Relaxed structures: Ta2Mo5C3N4

The amount of P in Ta2Mo5C3N4 was varied, by putting it in place of one C atom (next to 3 Mo and 3 Ta) in cells of 56 and 28 atoms. In each cell the atoms and the lattice relaxed.

Ta2Mo5C3N4 (P-6m2), relaxed in PBEsol:
{"group": "P-6m2", "cell": {"a": 2.9, "c": 19.798}, "sites": [["C", "1f", "2/3", "1/3", 0.5], ["C", "2i", "2/3", "1/3", 0.3491], ["Mo", "1a", 0, 0, 0], ["Mo", "2g", 0, 0, 0.1405], ["Mo", "2g", 0, 0, 0.2818], ["N", "2i", "2/3", "1/3", 0.0716], ["N", "2i", "2/3", "1/3", 0.2109], ["Ta", "2g", 0, 0, 0.4275]]}

Ta2Mo5C3N4 (P-6m2), relaxed in r2SCAN+SOC:
{"group": "P-6m2", "cell": {"a": 2.918, "c": 19.898}, "sites": [["C", "1f", "2/3", "1/3", 0.5], ["C", "2i", "2/3", "1/3", 0.3492], ["Mo", "1a", 0, 0, 0], ["Mo", "2g", 0, 0, 0.1407], ["Mo", "2g", 0, 0, 0.2824], ["N", "2i", "2/3", "1/3", 0.0717], ["N", "2i", "2/3", "1/3", 0.2107], ["Ta", "2g", 0, 0, 0.4278]]}

Ta2Mo5C3N4 (P-6m2), relaxed in HSE06:
{"group": "P-6m2", "cell": {"a": 2.9, "c": 19.784}, "sites": [["C", "1f", "2/3", "1/3", 0.5], ["C", "2i", "2/3", "1/3", 0.3482], ["Mo", "1a", 0, 0, 0], ["Mo", "2g", 0, 0, 0.1404], ["Mo", "2g", 0, 0, 0.2816], ["N", "2i", "2/3", "1/3", 0.0716], ["N", "2i", "2/3", "1/3", 0.2104], ["Ta", "2g", 0, 0, 0.4276]]}

P substituting for C (next to 3 Mo and 3 Ta) in Ta2Mo5C3N4 (P-6m2), 8.33% P, relaxed in r2SCAN:
{"group": "P3m1", "cell": {"a": 5.86, "c": 20.04}, "sites": [["C", "1a", 0, 0, 0.5029], ["C", "1a", 0, 0, 0.6529], ["C", "3d", 0.0017, 0.5008, 0.3476], ["C", "3d", 0.5002, 0.0004, 0.6529], ["C", "3d", 0.5017, 0.0034, 0.5031], ["Mo", "1c", "2/3", "1/3", 0.1382], ["Mo", "1c", "2/3", "1/3", 0.281], ["Mo", "1c", "2/3", "1/3", 0.7191], ["Mo", "1c", "2/3", "1/3", 0.8595], ["Mo", "1c", "2/3", "1/3", 0.999], ["Mo", "3d", 0.1664, 0.3329, 0.999], ["Mo", "3d", 0.1665, 0.333, 0.1383], ["Mo", "3d", 0.1667, 0.3333, 0.7191], ["Mo", "3d", 0.1668, 0.3337, 0.8595], ["Mo", "3d", 0.1742, 0.3485, 0.2779], ["N", "1a", 0, 0, 0.0688], ["N", "1a", 0, 0, 0.2061], ["N", "1a", 0, 0, 0.7898], ["N", "1a", 0, 0, 0.9274], ["N", "3d", 0, 0.5, 0.7903], ["N", "3d", 0.0004, 0.5002, 0.0697], ["N", "3d", 0.5002, 0.0004, 0.928], ["N", "3d", 0.5016, 0.0032, 0.2073], ["P", "1a", 0, 0, 0.3507], ["Ta", "1c", "2/3", "1/3", 0.4288], ["Ta", "1c", "2/3", "1/3", 0.5747], ["Ta", "3d", 0.1663, 0.3327, 0.5751], ["Ta", "3d", 0.1715, 0.3429, 0.4327]]}

P substituting for C (next to 3 Mo and 3 Ta) in Ta2Mo5C3N4 (P-6m2), 8.33% P, relaxed in PBEsol:
{"group": "P3m1", "cell": {"a": 5.822, "c": 19.947}, "sites": [["C", "1a", 0, 0, 0.5028], ["C", "1a", 0, 0, 0.6527], ["C", "3d", 0.0019, 0.5009, 0.348], ["C", "3d", 0.5002, 0.0003, 0.6528], ["C", "3d", 0.5017, 0.0035, 0.5032], ["Mo", "1c", "2/3", "1/3", 0.1382], ["Mo", "1c", "2/3", "1/3", 0.2807], ["Mo", "1c", "2/3", "1/3", 0.7195], ["Mo", "1c", "2/3", "1/3", 0.8596], ["Mo", "1c", "2/3", "1/3", 0.999], ["Mo", "3d", 0.1665, 0.333, 0.1382], ["Mo", "3d", 0.1665, 0.333, 0.999], ["Mo", "3d", 0.1666, 0.3333, 0.7195], ["Mo", "3d", 0.1668, 0.3336, 0.8595], ["Mo", "3d", 0.1741, 0.3482, 0.2775], ["N", "1a", 0, 0, 0.069], ["N", "1a", 0, 0, 0.2069], ["N", "1a", 0, 0, 0.7894], ["N", "1a", 0, 0, 0.9274], ["N", "3d", 0.0001, 0.5, 0.7898], ["N", "3d", 0.0004, 0.5002, 0.0697], ["N", "3d", 0.5001, 0.0003, 0.9278], ["N", "3d", 0.5017, 0.0035, 0.2075], ["P", "1a", 0, 0, 0.3506], ["Ta", "1c", "2/3", "1/3", 0.4284], ["Ta", "1c", "2/3", "1/3", 0.575], ["Ta", "3d", 0.1663, 0.3327, 0.5754], ["Ta", "3d", 0.1716, 0.3431, 0.4325]]}

P substituting for C (next to 3 Mo and 3 Ta) in Ta2Mo5C3N4 (P-6m2), 8.33% P, relaxed in r2SCAN+SOC:
{"group": "P3m1", "cell": {"a": 5.86, "c": 20.033}, "sites": [["C", "1a", 0, 0, 0.5029], ["C", "1a", 0, 0, 0.6527], ["C", "3d", 0.0017, 0.5008, 0.3478], ["C", "3d", 0.5002, 0.0004, 0.6528], ["C", "3d", 0.5017, 0.0034, 0.5031], ["Mo", "1c", "2/3", "1/3", 0.1383], ["Mo", "1c", "2/3", "1/3", 0.2811], ["Mo", "1c", "2/3", "1/3", 0.7191], ["Mo", "1c", "2/3", "1/3", 0.8595], ["Mo", "1c", "2/3", "1/3", 0.9989], ["Mo", "3d", 0.1665, 0.3329, 0.999], ["Mo", "3d", 0.1666, 0.3331, 0.1383], ["Mo", "3d", 0.1667, 0.3333, 0.719], ["Mo", "3d", 0.1668, 0.3336, 0.8594], ["Mo", "3d", 0.1743, 0.3485, 0.278], ["N", "1a", 0, 0, 0.0687], ["N", "1a", 0, 0, 0.206], ["N", "1a", 0, 0, 0.7898], ["N", "1a", 0, 0, 0.9274], ["N", "3d", 0, 0.5, 0.7903], ["N", "3d", 0.0004, 0.5002, 0.0697], ["N", "3d", 0.5002, 0.0004, 0.928], ["N", "3d", 0.5016, 0.0032, 0.2073], ["P", "1a", 0, 0, 0.3508], ["Ta", "1c", "2/3", "1/3", 0.4289], ["Ta", "1c", "2/3", "1/3", 0.5747], ["Ta", "3d", 0.1663, 0.3327, 0.5751], ["Ta", "3d", 0.1715, 0.343, 0.4327]]}

P substituting for C (next to 3 Mo and 3 Ta) in Ta2Mo5C3N4 (P-6m2), 8.33% P, relaxed in HSE06:
{"group": "P3m1", "cell": {"a": 5.824, "c": 19.922}, "sites": [["C", "1a", 0, 0, 0.503], ["C", "1a", 0, 0, 0.6539], ["C", "3d", 0.0018, 0.5009, 0.3465], ["C", "3d", 0.5002, 0.0004, 0.6539], ["C", "3d", 0.5019, 0.0038, 0.5032], ["Mo", "1c", "2/3", "1/3", 0.1377], ["Mo", "1c", "2/3", "1/3", 0.28], ["Mo", "1c", "2/3", "1/3", 0.7199], ["Mo", "1c", "2/3", "1/3", 0.86], ["Mo", "1c", "2/3", "1/3", 0.9989], ["Mo", "3d", 0.1663, 0.3327, 0.9989], ["Mo", "3d", 0.1666, 0.3332, 0.1377], ["Mo", "3d", 0.1667, 0.3334, 0.7199], ["Mo", "3d", 0.1671, 0.3342, 0.8599], ["Mo", "3d", 0.1741, 0.3482, 0.2771], ["N", "1a", 0, 0, 0.0685], ["N", "1a", 0, 0, 0.2056], ["N", "1a", 0, 0, 0.7903], ["N", "1a", 0, 0, 0.9275], ["N", "3d", 0.0004, 0.5002, 0.0695], ["N", "3d", 0.5001, 0.0001, 0.7907], ["N", "3d", 0.5003, 0.0006, 0.928], ["N", "3d", 0.5017, 0.0034, 0.2067], ["P", "1a", 0, 0, 0.3499], ["Ta", "1c", "2/3", "1/3", 0.4287], ["Ta", "1c", "2/3", "1/3", 0.5751], ["Ta", "3d", 0.1664, 0.3328, 0.5754], ["Ta", "3d", 0.1714, 0.3428, 0.4326]]}

P substituting for C (next to 3 Mo and 3 Ta) in Ta2Mo5C3N4 (P-6m2), 16.7% P, relaxed in r2SCAN:
28
Lattice="2.9324 0 0 -1.4662 2.5395 0 0 0 40.4585" pbc="T T T"
N 1.466 0.847 1.165
Mo 0 0 2.553
N 1.466 0.847 3.908
Mo 0 0 5.369
P 1.466 0.847 7.03
Ta 0 0 9.002
C 1.466 0.847 10.412
Ta 0 0 11.879
C 1.466 0.847 13.431
Mo 0 0 14.764
N 1.466 0.847 16.181
Mo 0 0 17.575
N 1.466 0.847 18.944
Mo 0 0 20.366
N 1.466 0.847 21.789
Mo 0 0 23.158
N 1.466 0.847 24.548
Mo 0 0 25.97
C 1.466 0.847 27.297
Ta 0 0 28.861
C 1.466 0.847 30.296
Ta 0 0 31.731
C 1.466 0.847 33.298
Mo 0 0 34.622
N 1.466 0.847 36.05
Mo 0 0 37.432
N 1.466 0.847 38.802
Mo 0 0 40.218

P substituting for C (next to 3 Mo and 3 Ta) in Ta2Mo5C3N4 (P-6m2), 16.7% P, relaxed in PBEsol:
28
Lattice="2.9129 0 0 -1.4565 2.5227 0 0 0 40.2806" pbc="T T T"
N 1.456 0.841 1.154
Mo 0 0 2.536
N 1.456 0.841 3.893
Mo 0 0 5.334
P 1.456 0.841 7.009
Ta 0 0 8.964
C 1.456 0.841 10.379
Ta 0 0 11.837
C 1.456 0.841 13.373
Mo 0 0 14.71
N 1.456 0.841 16.105
Mo 0 0 17.502
N 1.456 0.841 18.862
Mo 0 0 20.278
N 1.456 0.841 21.696
Mo 0 0 23.055
N 1.456 0.841 24.448
Mo 0 0 25.848
C 1.456 0.841 27.178
Ta 0 0 28.727
C 1.456 0.841 30.161
Ta 0 0 31.595
C 1.456 0.841 33.145
Mo 0 0 34.473
N 1.456 0.841 35.879
Mo 0 0 37.264
N 1.456 0.841 38.625
Mo 0 0 40.039

P substituting for C (next to 3 Mo and 3 Ta) in Ta2Mo5C3N4 (P-6m2), 16.7% P, relaxed in r2SCAN+SOC:
28
Lattice="2.9324 0 0 -1.4662 2.5395 0 0 0 40.4458" pbc="T T T"
N 1.466 0.847 1.164
Mo 0 0 2.554
N 1.466 0.847 3.907
Mo 0 0 5.37
P 1.466 0.847 7.032
Ta 0 0 9
C 1.466 0.847 10.41
Ta 0 0 11.875
C 1.466 0.847 13.424
Mo 0 0 14.758
N 1.466 0.847 16.175
Mo 0 0 17.569
N 1.466 0.847 18.938
Mo 0 0 20.36
N 1.466 0.847 21.782
Mo 0 0 23.151
N 1.466 0.847 24.54
Mo 0 0 25.963
C 1.466 0.847 27.29
Ta 0 0 28.853
C 1.466 0.847 30.286
Ta 0 0 31.719
C 1.466 0.847 33.284
Mo 0 0 34.609
N 1.466 0.847 36.038
Mo 0 0 37.419
N 1.466 0.847 38.789
Mo 0 0 40.205

P substituting for C (next to 3 Mo and 3 Ta) in Ta2Mo5C3N4 (P-6m2), 16.7% P, relaxed in HSE06:
28
Lattice="2.9137 0 0 -1.4568 2.5233 0 0 0 40.25" pbc="T T T"
N 1.457 0.841 1.154
Mo 0 0 2.526
N 1.457 0.841 3.872
Mo 0 0 5.318
P 1.457 0.841 6.97
Ta 0 0 8.953
C 1.457 0.841 10.356
Ta 0 0 11.826
C 1.457 0.841 13.387
Mo 0 0 14.708
N 1.457 0.841 16.113
Mo 0 0 17.497
N 1.457 0.841 18.853
Mo 0 0 20.268
N 1.457 0.841 21.679
Mo 0 0 23.036
N 1.457 0.841 24.418
Mo 0 0 25.826
C 1.457 0.841 27.141
Ta 0 0 28.711
C 1.457 0.841 30.139
Ta 0 0 31.569
C 1.457 0.841 33.141
Mo 0 0 34.453
N 1.457 0.841 35.867
Mo 0 0 37.241
N 1.457 0.841 38.599
Mo 0 0 40.002
